InSc2BN4 (I-4m2)

InSc2BN4 was derived from YSc2GaN4 (I-4m2; itself made from YSc3N4 by substitution) by replacing Y by In, then replacing Ga by B.

Structure relaxed by PBE in the program Quantum ESPRESSO. Also run on that structure: LDA (VASP). Relaxed separately: the machine-learned potential MACE-MPA-0 and rSCAN (VASP).

Computing times, on virtual CPUs of a shared server
Method | k-points | One run
PBE (Quantum ESPRESSO) | 7×7×7 | 2.7 min on 2 CPUs
LDA (VASP) | 7×7×7 | not given
rSCAN (VASP) | 7×7×7 | not given
MACE-MPA-0 | n/a | under 1 s on 1 CPU
One run is the wall time to compute the 8-atom cell from scratch, at fixed geometry with those k-points, plus any analysis of its bands, orbitals and charges, which differs between methods.

A machine-learned potential finds that this structure, once disturbed, distorts and gains at least 466 meV per atom.

Property | Method and value
Band gap (eV) | PBE gives 0.71, rSCAN gives 1.04, LDA gives 0.59
Formation energy (eV/atom) | PBE gives −0.453, MACE-MPA-0 gives −0.512
Volume per atom (Å³) | PBE gives 11.20, MACE-MPA-0 gives 11.21, rSCAN gives 10.97
Harmonic-mean electron mass (m_e) | LDA gives 0.586
Harmonic-mean hole mass (m_e) | LDA gives 0.52

In PBE the gap is direct; the valence edge is mainly N p; the conduction edge is mainly Sc d.

At 0 K, MACE-MPA-0 finds it unstable, with imaginary vibration at the zone centre (down to 505i cm⁻¹).

The crystal is tetragonal (I-4m2). Its primitive cell in fractional coordinates:
a, b, c = 5.212, 5.212, 5.212 Å; α, β, γ = 125.94°, 125.94°, 79.99°
N 0.5586 0.0586 0.5
N 0.2531 0.2531 0
N 0.9414 0.4414 0.5
N 0.7469 0.7469 0
Sc 0.5 0.5 0
Sc 0.25 0.75 0.5
B 0.75 0.25 0.5
In 0 0 0

Sc has 6 N at 1.97 to 2.46 Å; In has 6 N at 2.02 to 2.41 Å.